CaAg2GeO4 (I-42m)

The starting structure is that of Li2CaGeO4 (I-42m), with Li replaced by Ag.

PBEsol: plane-wave DFT (VASP), gave the structure
PBE0@PBE: hybrid DFT (GPAW), at the PBEsol geometry
MACE-MPA-0: machine-learned potential, relaxed for itself
r2SCAN: meta-GGA DFT (VASP), at the PBEsol geometry

Computing times, on virtual CPUs of a shared server
Method | k-points | One run
PBEsol (VASP) | 7×7×7 | not given
r2SCAN (VASP) | 7×7×7 | not given
PBE0@PBE (GPAW) | 4×4×4 | 6.8 min on 4 CPUs
MACE-MPA-0 | n/a | under 1 s on 1 CPU
One run is the wall time to compute the 8-atom cell from scratch, at fixed geometry with those k-points, plus any analysis of its bands, orbitals and charges, which differs between methods.

The crystal is tetragonal (I-42m). Its primitive cell in POSCAR format:
CaAg2GeO4
1.0
2.4725 4.9179 2.4725
-2.4725 4.9179 -2.4725
-2.4725 -4.9179 2.4725
O Ca Ge Ag
4 1 1 2
Direct
0.3106 0.3106 0.4219
0.8887 0.8887 0.5781
0.6894 0.1113 0
0.1113 0.6894 0
0.5 0.5 0
0 0 0
0.75 0.25 0.5
0.25 0.75 0.5

Ca has 4 O at 2.25 Å; Ag has 4 O at 2.31 Å; Ge has 4 O at 1.77 Å.

At 0 K, PBEsol finds no imaginary vibration at the zone centre, though MACE-MPA-0 finds a vibration that is very soft or unstable.

Property | Method and value
Band gap (eV) | PBEsol gives 0.34, PBE0@PBE gives 2.70, r2SCAN gives 0.77
Formation energy (eV/atom) | PBEsol gives −1.430, MACE-MPA-0 gives −1.532
Volume per atom (Å³) | PBEsol gives 15.03, MACE-MPA-0 gives 16.11
Bulk modulus (GPa) | PBEsol gives 95, MACE-MPA-0 gives 69
Harmonic-mean electron mass (m_e) | PBEsol gives 0.216, r2SCAN gives 0.295
Shear modulus (GPa) | PBEsol gives 9, MACE-MPA-0 gives 11
Debye temperature from elasticity (K) | PBEsol gives 173, MACE-MPA-0 gives 201

In PBEsol the gap is nearly direct; the valence edge is mainly Ag d and O p; the conduction edge is mainly Ag s and O s.